Relaxed structures: Hf2AsP

Films of Hf2AsP with (11-20) faces were cut to different thicknesses. Each has the bulk's composition, and bare surfaces. Indices refer to the conventional cell of the ordered crystal (R3m). The in-plane lattice was held at the bulk's, and all atoms relaxed.

The (11-20) surface of Hf2AsP (R3m), 5.5 Å film, relaxed in r2SCAN:
12
Lattice="6.7484 -0.0066 0 -1.9977 6.0476 0 0 0 16.6432" pbc="T T F"
As 4.876 0.569 6.291
P -0.437 5.414 6.311
Hf 2.517 1.591 6.82
Hf 5.68 3.047 6.769
Hf 6.683 0.07 8.322
P 0.743 2.526 8.322
As 3.679 3.6 8.322
Hf 1.386 5.159 8.322
Hf 2.517 1.591 9.823
Hf 5.68 3.047 9.874
P -0.437 5.414 10.333
As 4.876 0.569 10.352

The (11-20) surface of Hf2AsP (R3m), 5.5 Å film, relaxed in PBEsol:
12
Lattice="6.7057 -0.0002 0 -1.9794 5.9921 0 0 0 16.6432" pbc="T T F"
As 4.841 0.538 6.323
P -0.436 5.372 6.306
Hf 2.5 1.599 6.815
Hf 5.648 3.016 6.766
Hf 6.667 0.081 8.322
P 0.748 2.525 8.322
As 3.66 3.573 8.322
Hf 1.373 5.115 8.322
Hf 2.5 1.599 9.828
Hf 5.648 3.016 9.877
As 4.841 0.538 10.32
P -0.436 5.372 10.337

The (11-20) surface of Hf2AsP (R3m), 7.3 Å film, relaxed in r2SCAN:
16
Lattice="6.7484 -0.0066 0 -1.9977 6.0476 0 0 0 18.4648" pbc="T T F"
As 4.832 0.574 6.316
P -0.402 5.397 6.274
Hf 2.497 1.631 6.839
Hf 5.691 3.027 6.803
Hf 6.717 0.037 8.184
Hf 1.418 5.027 8.233
P 0.684 2.504 8.395
As 3.737 3.534 8.359
As 4.736 0.51 10.106
P -0.314 5.528 10.07
Hf 2.417 2.004 10.231
Hf 5.718 3.061 10.281
Hf 1.498 4.654 11.626
Hf 6.69 0.003 11.662
As 3.833 3.598 12.149
P 0.597 2.373 12.191

The (11-20) surface of Hf2AsP (R3m), 7.3 Å film, relaxed in PBEsol:
16
Lattice="6.7057 -0.0002 0 -1.9794 5.9921 0 0 0 18.4648" pbc="T T F"
P -0.388 5.355 6.279
As 4.782 0.553 6.364
Hf 2.464 1.654 6.829
Hf 5.666 2.996 6.827
Hf 6.69 0.044 8.199
Hf 1.411 4.974 8.226
P 0.697 2.484 8.42
As 3.715 3.503 8.385
P -0.292 5.48 10.045
As 4.704 0.507 10.079
Hf 2.401 1.978 10.238
Hf 5.7 3.04 10.266
Hf 6.655 0 11.637
Hf 1.474 4.65 11.636
As 3.792 3.549 12.101
P 0.602 2.359 12.186

The (11-20) surface of Hf2AsP (R3m), 9.1 Å film, relaxed in r2SCAN:
20
Lattice="6.7484 -0.0066 0 -1.9977 6.0476 0 0 0 20.2864" pbc="T T F"
As 4.878 0.541 6.285
P -0.411 5.39 6.295
Hf 2.539 1.588 6.826
Hf 5.654 3.019 6.775
Hf 6.711 0.04 8.226
P 0.711 2.521 8.316
As 3.717 3.541 8.348
Hf 1.394 5.079 8.278
As 4.782 0.486 10.143
Hf 2.416 1.88 10.143
Hf 5.741 3.037 10.143
P -0.385 5.487 10.143
As 3.717 3.541 11.938
P 0.711 2.521 11.97
Hf 1.394 5.079 12.008
Hf 6.711 0.04 12.06
Hf 2.539 1.588 13.46
Hf 5.654 3.019 13.512
As 4.878 0.541 14.001
P -0.411 5.39 13.992

The (11-20) surface of Hf2AsP (R3m), 9.1 Å film, relaxed in PBEsol:
20
Lattice="6.7057 -0.0002 0 -1.9794 5.9921 0 0 0 20.2864" pbc="T T F"
P -0.406 5.352 6.313
As 4.827 0.507 6.354
Hf 2.513 1.613 6.816
Hf 5.618 2.988 6.796
Hf -0.013 0.048 8.264
P 0.716 2.505 8.331
Hf 1.388 5.019 8.287
As 3.694 3.513 8.375
As 4.744 0.483 10.143
Hf 2.396 1.881 10.143
Hf -0.991 3.013 10.143
P -0.349 5.438 10.143
As 3.694 3.513 11.912
Hf -0.013 0.048 12.022
P 0.716 2.505 11.956
Hf 1.388 5.019 12
Hf 2.513 1.613 13.471
Hf 5.618 2.988 13.491
As 4.827 0.507 13.932
P -0.406 5.352 13.974

The (11-20) surface of Hf2AsP (R3m), 10.9 Å film, relaxed in r2SCAN:
24
Lattice="6.7484 -0.0066 0 -1.9977 6.0476 0 0 0 22.1081" pbc="T T F"
As 4.853 0.551 6.305
P -0.407 5.396 6.274
Hf 2.505 1.617 6.776
Hf 5.677 3.026 6.775
Hf 6.72 0.051 8.213
Hf 1.396 5.047 8.237
P 0.703 2.52 8.339
As 3.724 3.529 8.327
As 4.765 0.467 10.128
Hf 2.412 1.909 10.137
P -0.332 5.475 10.111
Hf 5.746 3.008 10.181
Hf 4.747 6.032 11.927
P 0.667 2.451 11.997
As 3.766 3.491 11.98
Hf 1.413 4.933 11.971
As 4.723 0.505 13.781
P -0.296 5.543 13.769
Hf 2.395 2.023 13.871
Hf 5.721 3.075 13.895
Hf 6.676 0.002 15.333
Hf 1.507 4.641 15.332
P 0.592 2.373 15.834
As 3.854 3.574 15.803

The (11-20) surface of Hf2AsP (R3m), 10.9 Å film, relaxed in PBEsol:
24
Lattice="6.7057 -0.0002 0 -1.9794 5.9921 0 0 0 22.1081" pbc="T T F"
P -0.396 5.356 6.3
As 4.796 0.526 6.381
Hf 2.472 1.647 6.774
Hf 5.647 2.996 6.811
Hf -0.01 0.057 8.248
Hf 1.391 4.99 8.254
P 0.712 2.5 8.373
As 3.701 3.497 8.366
As 4.733 0.464 10.128
P -0.312 5.428 10.111
Hf 2.395 1.898 10.16
Hf -0.986 2.985 10.194
Hf 1.406 4.894 11.948
Hf -1.976 5.981 11.914
P 0.678 2.432 11.997
As 3.743 3.46 11.98
As 4.691 0.501 13.742
P -0.278 5.496 13.735
Hf 2.381 1.994 13.854
Hf -1 3.054 13.86
Hf 6.637 -0.001 15.297
Hf 1.482 4.643 15.334
As 3.806 3.522 15.727
P 0.594 2.36 15.808
